Crystal record: WMo2VSO7 (Cm)

WMo2VSO7 was derived from WMo2VS8 (Cm; itself made from MoS2 by substitution) by replacing 87.5% of the S by O in an ordered pattern.

How was it computed?
PBE+D3(BJ): plane-wave DFT, gave the structure

Computing times, on virtual CPUs of a shared Intel Xeon (Granite Rapids) server
Method | k-points | One run
PBE+D3(BJ) | 9×6×9 | 2.7 min on 2 CPUs
r2SCAN | 9×6×9 | 5.1 min on 1 CPU
One run is the wall time to compute the 12-atom cell from scratch, at fixed geometry with those k-points, plus any analysis of its bands, orbitals and charges, which differs between methods.

The density of states is a broadened average over interpolated bands, and can be 20% or more from the value at the Fermi level itself. The orbitals' densities at the program's own Fermi level add up to more than the PBE+D3(BJ) density of states. Two such values in three are over 10% too low, and some by half. The formation energy's elemental references include the S8 molecule.

What does the calculation predict?
Method | Formation energy (eV/atom) | Volume per atom (Å³) | Density of states within 0.4 eV of E_F (states/eV per atom)
PBE+D3(BJ) | −1.785 | 12.18 | 0.20

It has no band gap in PBE+D3(BJ), and the states at the Fermi level are mainly V d, Mo d and O p.

What is known of its stability?
Its PBE+D3(BJ) energy of mixing from WMo2VS8 and WMo2VO8 in the Cm structure is +35 meV/atom.

Where are the atoms?
data_WMo2VSO7
_symmetry_space_group_name_H-M 'Cm'
_symmetry_Int_Tables_number 8
_cell_length_a 21.487
_cell_length_b 2.846
_cell_length_c 4.907
_cell_angle_alpha 90
_cell_angle_beta 102.98
_cell_angle_gamma 90
loop_
_atom_site_label
_atom_site_fract_x
_atom_site_fract_y
_atom_site_fract_z
O1 0.3107 0 0.6422
O2 0.6857 0 0.3564
O3 0.4273 0 0.7571
S1 0.557 0 0.2286
O4 0.8105 0 0.1498
O5 0.1924 0 0.8595
O6 0.9273 0 0.2644
O7 0.08 0 0.7363
V1 0.1363 0 0.472
Mo1 0.6351 0 0.9601
Mo2 0.3687 0 0.0386
W1 0.8689 0 0.5349